Relaxed structures: TiB

Films of TiB with (100) faces were cut to different thicknesses. Each has the bulk's composition, and bare surfaces. The in-plane lattice was held at the bulk's, and all atoms relaxed.

The (100) surface of TiB (Cmcm), 4.9 Å film, relaxed in r2SCAN:
12
Lattice="8.472 0 0 0 3.0476 0 0 0 16.2534" pbc="T T F"
Ti 5.415 0.762 6.535
Ti 3.057 2.286 6.535
B 8.076 0.762 6.675
B 0.396 2.286 6.675
Ti 1.307 0.762 8.127
B 3.741 0.762 8.127
B 4.731 2.286 8.127
Ti 7.165 2.286 8.127
B 8.076 0.762 9.579
B 0.396 2.286 9.579
Ti 5.415 0.762 9.719
Ti 3.057 2.286 9.719

The (100) surface of TiB (Cmcm), 4.9 Å film, relaxed in PBEsol:
12
Lattice="8.4177 0 0 0 3.0335 0 0 0 16.2534" pbc="T T F"
Ti 5.388 0.758 6.55
Ti 3.029 2.275 6.55
B 8.017 0.758 6.692
B 0.401 2.275 6.692
Ti 1.302 0.758 8.127
B 3.717 0.758 8.127
B 4.701 2.275 8.127
Ti 7.116 2.275 8.127
B 8.017 0.758 9.562
B 0.401 2.275 9.562
Ti 5.388 0.758 9.703
Ti 3.029 2.275 9.703

The (100) surface of TiB (Cmcm), 6.5 Å film, relaxed in r2SCAN:
16
Lattice="8.472 0 0 0 3.0476 0 0 0 17.8801" pbc="T T F"
Ti 5.439 0.762 6.533
Ti 3.033 2.286 6.533
B 8.062 0.762 6.673
B 0.41 2.286 6.673
Ti 1.269 0.762 8.118
B 3.754 0.762 8.107
B 4.717 2.286 8.107
Ti 7.203 2.286 8.118
Ti 5.505 0.762 9.763
B 7.99 0.762 9.773
B 0.482 2.286 9.773
Ti 2.967 2.286 9.763
B 3.826 0.762 11.207
B 4.646 2.286 11.207
Ti 1.203 0.762 11.347
Ti 7.269 2.286 11.347

The (100) surface of TiB (Cmcm), 6.5 Å film, relaxed in PBEsol:
16
Lattice="8.4177 0 0 0 3.0335 0 0 0 17.8801" pbc="T T F"
Ti 5.407 0.758 6.558
Ti 3.011 2.275 6.558
B 8.005 0.758 6.693
B 0.413 2.275 6.693
Ti 1.265 0.758 8.12
B 3.728 0.758 8.121
B 4.689 2.275 8.121
Ti 7.152 2.275 8.12
Ti 5.474 0.758 9.76
B 7.937 0.758 9.759
B 0.48 2.275 9.759
Ti 2.943 2.275 9.76
B 3.796 0.758 11.187
B 4.622 2.275 11.187
Ti 1.198 0.758 11.322
Ti 7.22 2.275 11.322

The (100) surface of TiB (Cmcm), 8.1 Å film, relaxed in r2SCAN:
20
Lattice="8.472 0 0 0 3.0476 0 0 0 19.5067" pbc="T T F"
Ti 5.437 0.762 6.518
Ti 3.035 2.286 6.518
B 8.063 0.762 6.685
B 0.409 2.286 6.685
Ti 1.274 0.762 8.128
B 3.744 0.762 8.092
B 4.728 2.286 8.092
Ti 7.198 2.286 8.128
Ti 5.433 0.762 9.753
B 7.996 0.762 9.753
B 0.476 2.286 9.753
Ti 3.039 2.286 9.753
Ti 1.274 0.762 11.378
B 3.744 0.762 11.415
B 4.728 2.286 11.415
Ti 7.198 2.286 11.378
B 8.063 0.762 12.821
B 0.409 2.286 12.821
Ti 5.437 0.762 12.988
Ti 3.035 2.286 12.988

The (100) surface of TiB (Cmcm), 8.1 Å film, relaxed in PBEsol:
20
Lattice="8.4177 0 0 0 3.0335 0 0 0 19.5067" pbc="T T F"
Ti 5.407 0.758 6.547
Ti 3.01 2.275 6.547
B 8.006 0.758 6.714
B 0.412 2.275 6.714
Ti 1.27 0.758 8.14
B 3.719 0.758 8.108
B 4.699 2.275 8.108
Ti 7.148 2.275 8.14
Ti 5.401 0.758 9.753
B 7.942 0.758 9.753
B 0.476 2.275 9.753
Ti 3.017 2.275 9.753
Ti 1.27 0.758 11.367
B 3.719 0.758 11.399
B 4.699 2.275 11.399
Ti 7.148 2.275 11.367
B 8.006 0.758 12.792
B 0.412 2.275 12.792
Ti 5.407 0.758 12.959
Ti 3.01 2.275 12.959

The (100) surface of TiB (Cmcm), 9.8 Å film, relaxed in r2SCAN:
24
Lattice="8.472 0 0 0 3.0476 0 0 0 21.1334" pbc="T T F"
Ti 5.434 0.762 6.516
Ti 3.038 2.286 6.516
B 8.062 0.762 6.67
B 0.41 2.286 6.67
Ti 1.271 0.762 8.115
B 3.742 0.762 8.096
B 4.73 2.286 8.096
Ti 7.2 2.286 8.115
B 7.985 0.762 9.742
B 0.487 2.286 9.742
Ti 5.446 0.762 9.755
Ti 3.026 2.286 9.755
Ti 1.21 0.762 11.378
B 3.749 0.762 11.391
B 4.723 2.286 11.391
Ti 7.262 2.286 11.378
Ti 5.507 0.762 13.018
B 7.978 0.762 13.038
B 0.494 2.286 13.038
Ti 2.964 2.286 13.018
B 3.826 0.762 14.463
B 4.646 2.286 14.463
Ti 1.198 0.762 14.618
Ti 7.274 2.286 14.618

The (100) surface of TiB (Cmcm), 9.8 Å film, relaxed in PBEsol:
24
Lattice="8.4177 0 0 0 3.0335 0 0 0 21.1334" pbc="T T F"
Ti 5.404 0.758 6.552
Ti 3.013 2.275 6.552
B 8.005 0.758 6.705
B 0.413 2.275 6.705
Ti 1.268 0.758 8.133
B 3.717 0.758 8.12
B 4.7 2.275 8.12
Ti 7.149 2.275 8.133
B 7.931 0.758 9.746
B 0.486 2.275 9.746
Ti 5.413 0.758 9.763
Ti 3.005 2.275 9.763
Ti 1.204 0.758 11.37
B 3.722 0.758 11.387
B 4.695 2.275 11.387
Ti 7.214 2.275 11.37
Ti 5.477 0.758 13.001
B 7.926 0.758 13.014
B 0.492 2.275 13.014
Ti 2.94 2.275 13.001
B 3.796 0.758 14.428
B 4.621 2.275 14.428
Ti 1.195 0.758 14.581
Ti 7.222 2.275 14.581
